Relaxed structures: MoSi2

In MoSi2, one Si atom in 16 (10-fold site) was replaced by Al or As. All runs used one cell of 24 atoms, in which the atoms and the lattice relaxed.

MoSi2 (Pnma), relaxed in vdW-DF2 (VASP):
{"group": "Pnma", "cell": {"a": 6.222, "b": 3.42, "c": 8.558}, "sites": [["Mo", "4c", 0.2497, 0.75, 0.6725], ["Si", "4c", 0.0697, 0.75, 0.3766], ["Si", "4c", 0.1329, 0.75, 0.962]]}

MoSi2 (Pnma), relaxed in r2SCAN+D3(BJ)-ATM+SOC (our DFT code):
{"group": "Pnma", "cell": {"a": 6.028, "b": 3.322, "c": 8.354}, "sites": [["Mo", "4c", 0.2485, 0.25, 0.1741], ["Si", "4c", 0.0666, 0.75, 0.379], ["Si", "4c", 0.1353, 0.75, 0.9628]]}

MoSi2 (Pnma), relaxed in HISS (our DFT code):
{"group": "Pnma", "cell": {"a": 6.012, "b": 3.306, "c": 8.294}, "sites": [["Mo", "4c", 0.2486, 0.75, 0.1739], ["Si", "4c", 0.0649, 0.25, 0.3771], ["Si", "4c", 0.1355, 0.25, 0.963]]}

MoSi2 (Pnma), relaxed in HSE06 (our DFT code):
{"group": "Pnma", "cell": {"a": 6.036, "b": 3.321, "c": 8.328}, "sites": [["Mo", "4c", 0.2485, 0.25, 0.1738], ["Si", "4c", 0.0651, 0.75, 0.3767], ["Si", "4c", 0.1354, 0.75, 0.9627]]}

Al substituting for Si (10-fold site) in MoSi2 (Pnma), 1 in 16, relaxed in r2SCAN (our DFT code):
24
Lattice="0 -6.6596 0 6.0668 -3.3298 0.0002 0.0002 3.3298 8.4168" pbc="T T T"
Si 0.814 -4.167 0.323
Si 0.814 -0.828 0.323
Si 2.638 -5.827 1.01
Si 2.611 -2.497 1.013
Mo 4.548 -7.515 1.451
Mo 4.548 -4.139 1.451
Mo 1.566 -4.191 2.728
Mo 1.566 -0.804 2.728
Al 5.682 -5.827 3.198
Si 5.655 -2.497 3.182
Si 3.86 -4.162 3.895
Si 3.86 -0.833 3.895
Si 2.224 -5.827 4.534
Si 2.202 -2.497 4.507
Si 0.4 -4.161 5.224
Si 0.4 -0.834 5.224
Mo 4.521 -5.827 5.708
Mo 4.533 -2.497 5.689
Mo 1.504 -2.497 6.944
Mo 1.493 0.832 6.951
Si 3.44 -4.16 7.404
Si 3.44 -0.835 7.404
Si 5.247 -5.827 8.099
Si 5.237 -2.497 8.117

Al substituting for Si (10-fold site) in MoSi2 (Pnma), 1 in 16, relaxed in PBEsol (our DFT code):
24
Lattice="0 -6.6315 0 6.0509 -3.3157 0.0008 0.001 3.3157 8.3916" pbc="T T T"
Si 0.812 -4.15 0.327
Si 0.812 -0.824 0.327
Si 2.637 -5.803 1.02
Si 2.608 -2.487 1.023
Mo 4.537 -7.485 1.449
Mo 4.537 -4.121 1.449
Mo 1.564 -4.174 2.719
Mo 1.564 -0.799 2.719
Al 5.67 -5.803 3.174
Si 5.647 -2.487 3.159
Si 3.852 -4.144 3.879
Si 3.852 -0.829 3.879
Si 2.217 -5.803 4.526
Si 2.198 -2.487 4.5
Si 0.395 -4.143 5.222
Si 0.395 -0.831 5.222
Mo 4.51 -5.803 5.692
Mo 4.52 -2.487 5.675
Mo 1.5 -2.487 6.922
Mo 1.488 0.829 6.929
Si 3.426 -4.143 7.37
Si 3.426 -0.831 7.37
Si 5.233 -5.803 8.069
Si 5.224 -2.487 8.088

Al substituting for Si (10-fold site) in MoSi2 (Pnma), 1 in 16, relaxed in vdW-DF2 (VASP):
24
Lattice="0 -6.8339 0 6.2341 -3.4169 -0.0013 -0.0019 3.4169 8.5953" pbc="T T T"
Si 0.823 -4.274 0.335
Si 0.823 -0.851 0.335
Si 2.693 -5.98 1.05
Si 2.666 -2.563 1.056
Mo 4.665 -7.708 1.471
Mo 4.665 -4.251 1.471
Mo 1.595 -4.298 2.797
Mo 1.595 -0.828 2.797
Si 5.792 -2.563 3.227
Al 5.82 -5.98 3.261
Si 3.955 -4.275 3.969
Si 3.955 -0.85 3.969
Si 2.294 -5.98 4.636
Si 2.28 -2.563 4.608
Si 0.426 -4.263 5.348
Si 0.426 -0.863 5.348
Mo 4.655 -5.98 5.819
Mo 4.668 -2.563 5.796
Mo 1.554 -2.563 7.102
Mo 1.542 0.854 7.108
Si 3.551 -4.267 7.541
Si 3.551 -0.858 7.541
Si 5.404 -5.98 8.266
Si 5.393 -2.563 8.28

Al substituting for Si (10-fold site) in MoSi2 (Pnma), 1 in 16, relaxed in r2SCAN+D3(BJ)-ATM+SOC (our DFT code):
24
Lattice="0 -6.6353 0 6.045 -3.3176 0.0002 0.0003 3.3176 8.3954" pbc="T T T"
Si 0.812 -4.152 0.322
Si 0.812 -0.825 0.322
Si 2.629 -5.806 1.005
Si 2.602 -2.488 1.009
Mo 4.533 -7.487 1.45
Mo 4.533 -4.124 1.45
Mo 1.56 -4.176 2.719
Mo 1.56 -0.801 2.719
Al 5.662 -5.806 3.19
Si 5.636 -2.488 3.176
Si 3.848 -4.147 3.886
Si 3.848 -0.83 3.886
Si 2.215 -5.806 4.523
Si 2.193 -2.488 4.496
Si 0.398 -4.146 5.209
Si 0.398 -0.831 5.209
Mo 4.505 -5.806 5.695
Mo 4.516 -2.488 5.677
Mo 1.498 -2.488 6.925
Mo 1.487 0.829 6.931
Si 3.427 -4.145 7.387
Si 3.427 -0.832 7.387
Si 5.227 -5.806 8.078
Si 5.218 -2.488 8.097

Al substituting for Si (10-fold site) in MoSi2 (Pnma), 1 in 16, relaxed in HISS (our DFT code):
24
Lattice="0 -6.6033 0 6.0332 -3.3016 0.0008 0.0011 3.3016 8.3338" pbc="T T T"
Si 0.81 -4.133 0.319
Si 0.81 -0.82 0.319
Si 2.632 -5.778 1.015
Si 2.604 -2.476 1.018
Mo 4.523 -7.451 1.436
Mo 4.523 -4.104 1.436
Mo 1.558 -4.154 2.702
Mo 1.558 -0.799 2.702
Al 5.656 -5.778 3.15
Si 5.633 -2.476 3.136
Si 3.841 -4.127 3.859
Si 3.841 -0.825 3.859
Si 2.211 -5.778 4.488
Si 2.19 -2.476 4.462
Si 0.391 -4.126 5.188
Si 0.391 -0.827 5.188
Mo 4.508 -2.476 5.633
Mo 4.497 -5.778 5.652
Mo 1.495 -2.476 6.876
Mo 1.484 0.825 6.883
Si 3.414 -4.124 7.318
Si 3.414 -0.828 7.318
Si 5.217 -5.778 8.02
Si 5.208 -2.476 8.038

Al substituting for Si (10-fold site) in MoSi2 (Pnma), 1 in 16, relaxed in HSE06 (our DFT code):
24
Lattice="0 -6.6326 0 6.0565 -3.3163 0.0006 0.0009 3.3163 8.3693" pbc="T T T"
Si 0.813 -4.151 0.323
Si 0.813 -0.824 0.323
Si 2.642 -5.803 1.023
Si 2.614 -2.487 1.025
Mo 4.541 -7.485 1.442
Mo 4.541 -4.122 1.442
Mo 1.564 -4.173 2.714
Mo 1.564 -0.802 2.714
Si 5.655 -2.487 3.146
Al 5.676 -5.803 3.161
Si 3.855 -4.145 3.872
Si 3.855 -0.829 3.872
Si 2.219 -5.803 4.51
Si 2.199 -2.487 4.484
Si 0.392 -4.143 5.213
Si 0.392 -0.831 5.213
Mo 4.514 -5.803 5.675
Mo 4.525 -2.487 5.656
Mo 1.501 -2.487 6.906
Mo 1.49 0.829 6.912
Si 3.427 -4.143 7.346
Si 3.427 -0.832 7.346
Si 5.238 -5.803 8.052
Si 5.228 -2.487 8.07

Al substituting for Si (10-fold site) in MoSi2 (Pnma), 1 in 16, relaxed in LDA (CP2K):
24
Lattice="0 -6.598 0 6.0137 -3.299 -0.0003 -0.0005 3.299 8.3404" pbc="T T T"
Si 0.804 -4.128 0.324
Si 0.804 -0.821 0.324
Si 2.616 -5.773 1.017
Si 2.589 -2.474 1.021
Mo 4.507 -7.444 1.44
Mo 4.507 -4.102 1.44
Mo 1.548 -4.151 2.702
Mo 1.548 -0.797 2.702
Si 5.606 -2.474 3.135
Al 5.63 -5.773 3.157
Si 3.826 -4.126 3.854
Si 3.826 -0.823 3.854
Si 2.205 -5.773 4.497
Si 2.187 -2.474 4.471
Si 0.395 -4.12 5.191
Si 0.395 -0.828 5.191
Mo 4.494 -2.474 5.638
Mo 4.484 -5.773 5.656
Mo 1.492 -2.474 6.88
Mo 1.481 0.825 6.886
Si 3.408 -4.122 7.32
Si 3.408 -0.827 7.32
Si 5.203 -5.773 8.021
Si 5.195 -2.474 8.037

As substituting for Si (10-fold site) in MoSi2 (Pnma), 1 in 16, relaxed in r2SCAN (our DFT code):
24
Lattice="0 -6.6818 0 6.0938 -3.3409 0.0075 0.0103 3.3409 8.3733" pbc="T T T"
Si 0.819 -4.18 0.318
Si 0.819 -0.832 0.318
Si 2.634 -5.847 1.011
Si 2.638 -2.506 1.007
Mo 4.572 -7.525 1.441
Mo 4.572 -4.168 1.441
Mo 1.537 -4.18 2.747
Mo 1.537 -0.832 2.747
As 5.676 -5.847 3.142
Si 5.693 -2.506 3.183
Si 3.841 -4.14 3.877
Si 3.841 -0.871 3.877
Si 2.247 -5.847 4.509
Si 2.221 -2.506 4.531
Si 0.438 -4.209 5.243
Si 0.438 -0.803 5.243
Mo 4.582 -5.847 5.616
Mo 4.573 -2.506 5.633
Mo 1.528 -2.506 6.937
Mo 1.534 0.835 6.937
Si 3.47 -4.18 7.357
Si 3.47 -0.831 7.357
Si 5.281 -5.847 8.047
Si 5.287 -2.506 8.052

As substituting for Si (10-fold site) in MoSi2 (Pnma), 1 in 16, relaxed in PBEsol (our DFT code):
24
Lattice="0 -6.6499 0 6.0767 -3.325 0.0065 0.0089 3.325 8.3458" pbc="T T T"
Si 0.817 -4.16 0.322
Si 0.817 -0.828 0.322
Si 2.632 -5.819 1.018
Si 2.635 -2.494 1.016
Mo 4.561 -7.489 1.437
Mo 4.561 -4.148 1.437
Mo 1.533 -4.159 2.736
Mo 1.533 -0.828 2.736
As 5.668 -5.819 3.125
Si 5.682 -2.494 3.159
Si 3.832 -4.122 3.857
Si 3.832 -0.866 3.857
Si 2.238 -5.819 4.5
Si 2.212 -2.494 4.52
Si 0.428 -4.186 5.236
Si 0.428 -0.802 5.236
Mo 4.567 -5.819 5.598
Mo 4.558 -2.494 5.615
Mo 1.521 -2.494 6.913
Mo 1.527 0.831 6.914
Si 3.455 -4.16 7.319
Si 3.455 -0.828 7.319
Si 5.265 -5.819 8.015
Si 5.27 -2.494 8.02

As substituting for Si (10-fold site) in MoSi2 (Pnma), 1 in 16, relaxed in vdW-DF2 (VASP):
24
Lattice="0 -6.8696 0 6.2742 -3.4348 0.0083 0.0114 3.4348 8.5608" pbc="T T T"
Si 0.829 -4.299 0.331
Si 0.829 -0.853 0.331
Si 2.698 -2.576 1.049
Si 2.695 -6.011 1.054
Mo 4.693 -7.743 1.456
Mo 4.693 -4.278 1.456
Mo 1.58 -4.305 2.818
Mo 1.58 -0.847 2.818
As 5.839 -6.011 3.188
Si 5.843 -2.576 3.231
Si 3.935 -4.252 3.961
Si 3.935 -0.9 3.961
Si 2.328 -6.011 4.619
Si 2.295 -2.576 4.637
Si 0.471 -4.33 5.387
Si 0.471 -0.822 5.387
Mo 4.726 -6.011 5.735
Mo 4.719 -2.576 5.75
Mo 1.585 -2.576 7.104
Mo 1.589 0.859 7.107
Si 3.592 -4.299 7.5
Si 3.592 -0.854 7.5
Si 5.45 -6.011 8.22
Si 5.456 -2.576 8.23

As substituting for Si (10-fold site) in MoSi2 (Pnma), 1 in 16, relaxed in r2SCAN+D3(BJ)-ATM+SOC (our DFT code):
24
Lattice="0 -6.6583 0 6.0715 -3.3291 0.0076 0.0104 3.3291 8.3509" pbc="T T T"
Si 0.817 -4.165 0.317
Si 0.817 -0.829 0.317
Si 2.625 -5.826 1.007
Si 2.629 -2.497 1.004
Mo 4.556 -7.499 1.439
Mo 4.556 -4.153 1.439
Mo 1.532 -4.165 2.738
Mo 1.532 -0.829 2.738
As 5.656 -5.826 3.135
Si 5.673 -2.497 3.176
Si 3.828 -4.126 3.867
Si 3.828 -0.868 3.867
Si 2.238 -5.826 4.497
Si 2.212 -2.497 4.519
Si 0.436 -4.193 5.227
Si 0.436 -0.8 5.227
Mo 4.565 -5.826 5.603
Mo 4.556 -2.497 5.62
Mo 1.522 -2.497 6.917
Mo 1.528 0.832 6.917
Si 3.457 -4.165 7.338
Si 3.457 -0.828 7.338
Si 5.261 -5.826 8.026
Si 5.267 -2.497 8.031

As substituting for Si (10-fold site) in MoSi2 (Pnma), 1 in 16, relaxed in HISS (our DFT code):
24
Lattice="0 -6.618 0 6.0565 -3.309 0.0063 0.0087 3.309 8.2908" pbc="T T T"
Si 0.816 -4.139 0.313
Si 0.816 -0.824 0.313
Si 2.625 -5.791 1.013
Si 2.631 -2.482 1.009
Mo 4.547 -7.451 1.427
Mo 4.547 -4.131 1.427
Mo 1.525 -4.138 2.721
Mo 1.525 -0.826 2.721
As 5.648 -5.791 3.108
Si 5.665 -2.482 3.139
Si 3.819 -4.101 3.837
Si 3.819 -0.863 3.837
Si 2.23 -5.791 4.462
Si 2.204 -2.482 4.485
Si 0.425 -4.167 5.199
Si 0.425 -0.797 5.199
Mo 4.551 -5.791 5.558
Mo 4.544 -2.482 5.576
Mo 1.516 -2.482 6.869
Mo 1.524 0.827 6.869
Si 3.441 -4.14 7.272
Si 3.441 -0.824 7.272
Si 5.246 -5.791 7.969
Si 5.253 -2.482 7.971

As substituting for Si (10-fold site) in MoSi2 (Pnma), 1 in 16, relaxed in HSE06 (our DFT code):
24
Lattice="0 -6.6484 0 6.0821 -3.3242 0.0062 0.0085 3.3242 8.3246" pbc="T T T"
Si 0.819 -4.158 0.318
Si 0.819 -0.828 0.318
Si 2.636 -5.817 1.02
Si 2.642 -2.493 1.017
Mo 4.566 -7.485 1.431
Mo 4.566 -4.149 1.431
Mo 1.532 -4.157 2.733
Mo 1.532 -0.829 2.733
As 5.673 -5.817 3.118
Si 5.688 -2.493 3.147
Si 3.834 -4.12 3.85
Si 3.834 -0.866 3.85
Si 2.239 -5.817 4.484
Si 2.214 -2.493 4.506
Si 0.427 -4.185 5.225
Si 0.427 -0.801 5.225
Mo 4.571 -5.817 5.579
Mo 4.563 -2.493 5.597
Mo 1.523 -2.493 6.898
Mo 1.53 0.831 6.898
Si 3.455 -4.159 7.297
Si 3.455 -0.828 7.297
Si 5.269 -5.817 7.997
Si 5.276 -2.493 8.001

As substituting for Si (10-fold site) in MoSi2 (Pnma), 1 in 16, relaxed in LDA (CP2K):
24
Lattice="0 -6.617 0 6.0436 -3.3085 0.006 0.0082 3.3085 8.2957" pbc="T T T"
Si 0.809 -4.139 0.32
Si 0.809 -0.824 0.32
Si 2.614 -5.79 1.015
Si 2.617 -2.481 1.014
Mo 4.533 -7.451 1.428
Mo 4.533 -4.129 1.428
Mo 1.522 -4.139 2.72
Mo 1.522 -0.823 2.72
As 5.636 -5.79 3.106
Si 5.645 -2.481 3.134
Si 3.806 -4.101 3.834
Si 3.806 -0.862 3.834
Si 2.229 -5.79 4.473
Si 2.202 -2.481 4.492
Si 0.429 -4.165 5.208
Si 0.429 -0.798 5.208
Mo 4.545 -5.79 5.563
Mo 4.536 -2.481 5.58
Mo 1.515 -2.481 6.871
Mo 1.521 0.827 6.873
Si 3.439 -4.139 7.27
Si 3.439 -0.824 7.27
Si 5.239 -5.79 7.966
Si 5.245 -2.481 7.972
